Relaxed structures: Mo3Si

Biaxial strain was applied to Mo3Si in the (110) plane. Positive strain is tensile. The atoms and the rest of the lattice relaxed, so that the only stress is the imposed one.

Mo3Si (Pm-3n), -1% biaxial strain in the (110) plane, relaxed in PBE (GPAW):
{"group": "Cccm", "cell": {"a": 6.865, "b": 6.992, "c": 4.854}, "sites": [["Mo", "4b", 0, 0.5, 0.25], ["Mo", "8l", 0.1247, 0.1253, 0.5], ["Si", "4e", 0.25, 0.25, 0]]}

Mo3Si (Pm-3n), -2% biaxial strain in the (110) plane, relaxed in PBE (GPAW):
{"group": "Cccm", "cell": {"a": 6.796, "b": 7.054, "c": 4.805}, "sites": [["Mo", "4b", 0, 0.5, 0.25], ["Mo", "8l", 0.1244, 0.1255, 0.5], ["Si", "4e", 0.25, 0.25, 0]]}

Mo3Si (Pm-3n), -3% biaxial strain in the (110) plane, relaxed in PBE (GPAW):
{"group": "Cccm", "cell": {"a": 6.726, "b": 7.119, "c": 4.756}, "sites": [["Mo", "4b", 0, 0.5, 0.25], ["Mo", "8l", 0.1241, 0.1257, 0.5], ["Si", "4e", 0.25, 0.25, 0]]}

Mo3Si (Pm-3n), -3% biaxial strain in the (110) plane, other dimensions held, relaxed in PBE (GPAW):
{"group": "Cccm", "cell": {"a": 6.726, "b": 6.934, "c": 4.756}, "sites": [["Mo", "4b", 0, 0.5, 0.25], ["Mo", "8l", 0.1246, 0.1254, 0.5], ["Si", "4e", 0.25, 0.25, 0]]}
